Crystal record: Ge6Sn3SiC6 (Pm)

This crystal was derived from Ge3Si2C3 (Fmm2; itself made from C by substitution) by replacing 75% of the Si by Sn in an ordered pattern.

Structure relaxed by r2SCAN in the program VASP. Also run on that structure: the hybrid HSE06 (VASP). Relaxed separately: PBEsol (GPAW).

Computing times, on virtual CPUs of a shared Intel Xeon server
Method | k-points | One run
r2SCAN (VASP) | 5×5×4 | not given
r2SCAN (GPAW) | 5×5×4 | 4.5 min on 8 CPUs
PBEsol (GPAW) | 5×5×4 | 5.4 min on 2 CPUs
HSE06 (VASP) | 3×3×2 | not given
One run is the wall time to compute the 16-atom cell from scratch, at fixed geometry with those k-points, plus any analysis of its bands, orbitals and charges, which differs between methods.

The formation energy's elemental references include diamond-cubic C.

The crystal is monoclinic (Pm). Its primitive cell in POSCAR format:
Ge6Sn3SiC6
1.0
0 -3.5025 -4.9447
0 -3.5671 4.9914
-7.1186 0 0
C Sn Si Ge
6 3 1 6
Direct
0.9742 0.9769 0
0.5179 0.479 0.5
0.5027 0.0038 0.7753
0.9893 0.5124 0.2481
0.5027 0.0038 0.2247
0.9893 0.5124 0.7519
0.5931 0.8585 0.5
0.0836 0.3537 0
0.1409 0.415 0.5
0.6384 0.9128 0
0.13 0.8638 0.7853
0.6346 0.3678 0.2707
0.0246 0.9914 0.5
0.5141 0.5171 0
0.13 0.8638 0.2147
0.6346 0.3678 0.7293

Si has 3 C at 1.94 to 1.96 and 1 Ge at 2.29 Å; Sn has 3 C at 2.18 to 2.29 and 1 Ge at 2.46 to 2.47 Å.

Band gap (eV): r2SCAN gives 0.09, HSE06 gives 0.50, PBEsol gives 0.00
Formation energy (eV/atom): r2SCAN gives 0.565, PBEsol gives 0.585
Volume per atom (Å³): r2SCAN gives 15.63, PBEsol gives 15.54

The r2SCAN gap is so narrow that the bands may be crossed or inverted.

At 0 K, the machine-learned potential PET-OMat-S+D3(BJ) finds no imaginary vibration in a supercell of 64 atoms. In r2SCAN it is unstable against its elements.